Relaxed structures: ZnGeO3

In ZnGeO3, one Zn atom in 8 was replaced by Si, Co or As. All runs used one cell of 40 atoms, in which the atoms and the lattice relaxed.

ZnGeO3 (R3c), relaxed in vdW-DF3-opt1 (Quantum ESPRESSO):
{"group": "R3c", "cell": {"a": 5.046, "c": 13.102}, "sites": [["Ge", "6a", 0, 0, 0.2242], ["O", "18b", 0.0524, 0.3464, 0.2961], ["Zn", "6a", 0, 0, 0.4996]]}

Si substituting for Zn in ZnGeO3 (R3c), 1 in 8, relaxed in r2SCAN (our DFT code):
{"group": "R3", "cell": {"a": 9.965, "c": 13.731}, "sites": [["Ge", "3a", 0, 0, 0.254], ["Ge", "3a", 0, 0, 0.7228], ["Ge", "9b", 0.1652, 0.8256, 0.0635], ["Ge", "9b", 0.1679, 0.3427, 0.5552], ["O", "9b", 0.0018, 0.6832, 0.4747], ["O", "9b", 0.0077, 0.1933, 0.4611], ["O", "9b", 0.0078, 0.3587, 0.6133], ["O", "9b", 0.0189, 0.1565, 0.1017], ["O", "9b", 0.0303, 0.8638, 0.6278], ["O", "9b", 0.163, 0.156, 0.9599], ["O", "9b", 0.1644, 0.6905, 0.977], ["O", "9b", 0.1758, 0.0256, 0.7869], ["Si", "3a", 0, 0, 0.0214], ["Zn", "3a", 0, 0, 0.5117], ["Zn", "9b", 0.1658, 0.3452, 0.8382], ["Zn", "9b", 0.168, 0.3472, 0.3364]]}

Si substituting for Zn in ZnGeO3 (R3c), 1 in 8, relaxed in PBEsol (our DFT code):
{"group": "R3", "cell": {"a": 10.011, "c": 13.623}, "sites": [["Ge", "3a", 0, 0, 0.2512], ["Ge", "3a", 0, 0, 0.7226], ["Ge", "9b", 0.1645, 0.8274, 0.061], ["Ge", "9b", 0.168, 0.342, 0.5556], ["O", "9b", 0.0051, 0.6847, 0.4721], ["O", "9b", 0.0072, 0.1928, 0.4601], ["O", "9b", 0.0089, 0.3594, 0.6157], ["O", "9b", 0.019, 0.1549, 0.1066], ["O", "9b", 0.0281, 0.863, 0.6273], ["O", "9b", 0.1617, 0.6914, 0.9724], ["O", "9b", 0.1622, 0.1565, 0.9628], ["O", "9b", 0.1755, 0.024, 0.788], ["Si", "3a", 0, 0, 0.0243], ["Zn", "3a", 0, 0, 0.5092], ["Zn", "9b", 0.1663, 0.3439, 0.8377], ["Zn", "9b", 0.168, 0.3454, 0.3372]]}

Co substituting for Zn in ZnGeO3 (R3c), 1 in 8, spin-polarized, relaxed in r2SCAN (our DFT code):
{"group": "R3", "cell": {"a": 10.035, "c": 13.053}, "sites": [["Co", "3a", 0, 0, 0.0067], ["Ge", "3a", 0, 0, 0.2246], ["Ge", "3a", 0, 0, 0.7236], ["Ge", "9b", 0.1667, 0.8331, 0.0562], ["Ge", "9b", 0.1668, 0.3337, 0.5571], ["O", "9b", 0.0055, 0.1936, 0.4629], ["O", "9b", 0.0056, 0.6939, 0.4629], ["O", "9b", 0.006, 0.8118, 0.9628], ["O", "9b", 0.0066, 0.313, 0.9624], ["O", "9b", 0.0198, 0.1596, 0.1282], ["O", "9b", 0.0217, 0.8609, 0.6297], ["O", "9b", 0.172, 0.1458, 0.2959], ["O", "9b", 0.1728, 0.0274, 0.796], ["Zn", "3a", 0, 0, 0.5001], ["Zn", "9b", 0.0009, 0.5009, 0.4997], ["Zn", "9b", 0.167, 0.8328, 0.3335]]}

Co substituting for Zn in ZnGeO3 (R3c), 1 in 8, spin-polarized, relaxed in PBEsol (our DFT code):
{"group": "R3", "cell": {"a": 10.06, "c": 13.102}, "sites": [["Co", "3a", 0, 0, 0.0093], ["Ge", "3a", 0, 0, 0.2256], ["Ge", "3a", 0, 0, 0.724], ["Ge", "9b", 0.1667, 0.3341, 0.5576], ["Ge", "9b", 0.1667, 0.8331, 0.0566], ["O", "9b", 0.0061, 0.1928, 0.4624], ["O", "9b", 0.0063, 0.815, 0.9627], ["O", "9b", 0.0065, 0.693, 0.4625], ["O", "9b", 0.008, 0.315, 0.9615], ["O", "9b", 0.018, 0.158, 0.1272], ["O", "9b", 0.0204, 0.8601, 0.6292], ["O", "9b", 0.1731, 0.1478, 0.2953], ["O", "9b", 0.1737, 0.0265, 0.7953], ["Zn", "3a", 0, 0, 0.5013], ["Zn", "9b", 0.0008, 0.5008, 0.5006], ["Zn", "9b", 0.1672, 0.8327, 0.3347]]}

As substituting for Zn in ZnGeO3 (R3c), 1 in 8, relaxed in r2SCAN (our DFT code):
{"group": "R3", "cell": {"a": 10.144, "c": 13.218}, "sites": [["As", "3a", 0, 0, 0.0148], ["Ge", "3a", 0, 0, 0.2324], ["Ge", "3a", 0, 0, 0.7257], ["Ge", "9b", 0.0032, 0.5007, 0.2238], ["Ge", "9b", 0.1684, 0.827, 0.0554], ["O", "9b", 0.0049, 0.1913, 0.4619], ["O", "9b", 0.0052, 0.7977, 0.9636], ["O", "9b", 0.0068, 0.6959, 0.4627], ["O", "9b", 0.0105, 0.3166, 0.9592], ["O", "9b", 0.0191, 0.1555, 0.1213], ["O", "9b", 0.0217, 0.8628, 0.6299], ["O", "9b", 0.1698, 0.1485, 0.2945], ["O", "9b", 0.1732, 0.0266, 0.7967], ["Zn", "3a", 0, 0, 0.506], ["Zn", "9b", 0.0021, 0.5034, 0.5008], ["Zn", "9b", 0.1687, 0.339, 0.3361]]}

As substituting for Zn in ZnGeO3 (R3c), 1 in 8, relaxed in PBEsol (our DFT code):
{"group": "R3", "cell": {"a": 10.162, "c": 13.246}, "sites": [["As", "3a", 0, 0, 0.013], ["Ge", "3a", 0, 0, 0.2316], ["Ge", "3a", 0, 0, 0.7259], ["Ge", "9b", 0.0032, 0.5005, 0.224], ["Ge", "9b", 0.1687, 0.8275, 0.0561], ["O", "9b", 0.0059, 0.1906, 0.4617], ["O", "9b", 0.006, 0.8006, 0.9632], ["O", "9b", 0.0077, 0.695, 0.4621], ["O", "9b", 0.0107, 0.3176, 0.9593], ["O", "9b", 0.0183, 0.1559, 0.1223], ["O", "9b", 0.0201, 0.8617, 0.6295], ["O", "9b", 0.1711, 0.1497, 0.294], ["O", "9b", 0.1736, 0.0255, 0.7966], ["Zn", "3a", 0, 0, 0.5064], ["Zn", "9b", 0.0012, 0.5028, 0.5013], ["Zn", "9b", 0.1686, 0.3383, 0.3366]]}

As substituting for Zn in ZnGeO3 (R3c), 1 in 8, relaxed in vdW-DF3-opt1 (Quantum ESPRESSO):
{"group": "R3", "cell": {"a": 10.198, "c": 13.262}, "sites": [["As", "3a", 0, 0, 0.0117], ["Ge", "3a", 0, 0, 0.2323], ["Ge", "3a", 0, 0, 0.7261], ["Ge", "9b", 0.0032, 0.5006, 0.2243], ["Ge", "9b", 0.1688, 0.8275, 0.0567], ["O", "9b", 0.0061, 0.8011, 0.963], ["O", "9b", 0.0062, 0.1905, 0.4617], ["O", "9b", 0.0076, 0.6947, 0.4623], ["O", "9b", 0.0105, 0.3175, 0.9595], ["O", "9b", 0.0185, 0.1567, 0.1229], ["O", "9b", 0.0199, 0.8615, 0.6296], ["O", "9b", 0.1712, 0.1498, 0.2944], ["O", "9b", 0.1735, 0.0254, 0.7967], ["Zn", "3a", 0, 0, 0.5056], ["Zn", "9b", 0.001, 0.5023, 0.5004], ["Zn", "9b", 0.1684, 0.3382, 0.3355]]}
